Relaxed structures: AgGaTe2

In AgGaTe2, a fraction x of the Ag atoms was replaced by Li. Every composition used one cell of 8 atoms with 2 of these sites, and the atoms and the lattice relaxed.

LiAgGa2Te4 (I-4), relaxed in PBEsol (GPAW):
{"group": "I-4", "cell": {"a": 6.283, "c": 11.966}, "sites": [["Ag", "2a", 0, 0, 0], ["Ga", "2b", 0, 0, 0.5], ["Ga", "2d", 0, 0.5, 0.75], ["Li", "2c", 0, 0.5, 0.25], ["Te", "8g", 0.2369, 0.2485, 0.6262]]}

LiAgGa2Te4 (I-4), relaxed in PBE+D3 (CP2K):
{"group": "I-4", "cell": {"a": 6.315, "c": 12.084}, "sites": [["Ag", "2a", 0, 0, 0], ["Ga", "2b", 0, 0, 0.5], ["Ga", "2d", 0, 0.5, 0.75], ["Li", "2c", 0, 0.5, 0.25], ["Te", "8g", 0.2381, 0.2446, 0.6278]]}
